Relaxed structures: Hf2SSe3

In Hf2SSe3, every Hf atom was replaced by Ge or Zr. Each began in the structure of Hf2SSe3, and the atoms and the lattice relaxed within its symmetry.

Zr2SSe3 (P-3m1), relaxed in PBE+D3(BJ) (VASP) (doubtful):
{"group": "P-3m1", "cell": {"a": 3.712, "c": 23.843}, "sites": [["S", "2d", "1/3", "2/3", 0.6869], ["Se", "2d", "1/3", "2/3", 0.1944], ["Se", "2d", "1/3", "2/3", 0.4403], ["Se", "2d", "1/3", "2/3", 0.9406], ["Zr", "2c", 0, 0, 0.127], ["Zr", "2c", 0, 0, 0.3716]]}

Ge2SSe3 (P-3m1), held on the lattice of Hf2SSe3, relaxed in PBE+D3(BJ) (VASP):
{"group": "P-3m1", "cell": {"a": 3.684, "c": 24.025}, "sites": [["Ge", "2c", 0, 0, 0.127], ["Ge", "2c", 0, 0, 0.3706], ["S", "2d", "1/3", "2/3", 0.6854], ["Se", "2d", "1/3", "2/3", 0.1893], ["Se", "2d", "1/3", "2/3", 0.4324], ["Se", "2d", "1/3", "2/3", 0.9357]]}
